Relaxed structures: K2PtS2

In K2PtS2, every K atom was replaced by Na or Cs. Each began in the structure of K2PtS2, and the atoms and the lattice relaxed within its symmetry.

K2PtS2 (Immm), relaxed in PBEsol (VASP):
{"group": "Immm", "cell": {"a": 3.607, "b": 6.988, "c": 9.381}, "sites": [["K", "4j", 0, 0.5, 0.1937], ["Pt", "2a", 0, 0, 0], ["S", "4h", 0, 0.2834, 0.5]]}
